Triclinic NaLa2TaS2O4 from first principles

NaLa2TaS2O4 was derived from NaLa2TaO6 (R3) by replacing 33.3% of the O by S in an ordered pattern.

Method
r2SCAN: meta-GGA DFT (our DFT code), gave the structure
HSE06: hybrid DFT (our DFT code), at the r2SCAN geometry
PBEsol: plane-wave DFT (our DFT code), relaxed for itself

Computing times, on virtual CPUs of a shared AMD EPYC server
Method | k-points | One run
r2SCAN (our DFT code) | 6×6×6 | 2.9 min on 1 CPU
PBEsol (our DFT code) | 6×6×6 | 2.1 min on 1 CPU
HSE06 (our DFT code) | 3×3×3 | 80 s on 1 CPU
Hartree-Fock+SOC (our DFT code) | 3×3×3 | 15 min on 2 CPUs
HSE06+BSE (VASP) | 5×5×5 | not given
One run is the wall time to compute the 10-atom cell from scratch, at fixed geometry with those k-points, plus any analysis of its bands, orbitals and charges, which differs between methods. The time of a method with +BSE in its name includes its semilocal bands and screening, but not the run whose gap it borrows.

An atom moved by 1.0 Å as the cell relaxed, so its bonds may not be those that it was built with. The cell's proportions changed by 31% as it relaxed. The formation energy's elemental references include the S8 molecule.

Structure
The crystal is triclinic, P1 (No. 1), with a = 5.940 Å, b = 6.202 Å, c = 6.214 Å, α = 65.4°, β = 61.5°, γ = 83.8°. Its sites are O (0.160, 0.644, 0.006), (0.427, 0.342, 0.791), (0.515, 0.655, 0.188), (0.810, 0.376, 0.957); S (0.735, 0.825, 0.517), (0.221, 0.182, 0.440); Na (0.094, 0.035, 0.969); La (0.770, 0.366, 0.371), (0.189, 0.663, 0.596); Ta (0.484, 0.505, 0.982).

Stability
At 0 K, r2SCAN finds no imaginary vibration at the zone centre.

Properties
Property | Method and value
Band gap (eV) | r2SCAN gives 3.11, HSE06 gives 3.84, PBEsol gives 2.60
Formation energy (eV/atom) | r2SCAN gives −2.849, PBEsol gives −2.629
Volume per atom (Å³) | r2SCAN gives 18.17, PBEsol gives 17.74
Mean static permittivity | r2SCAN gives 20.9, PBEsol gives 21.2

In r2SCAN the gap is direct; the valence edge is mainly S p. Hartree-Fock typically makes a semiconductor's gap 5.9 eV too wide. Hartree-Fock+SOC in our DFT code disagrees on the band gap, giving 10.58 eV.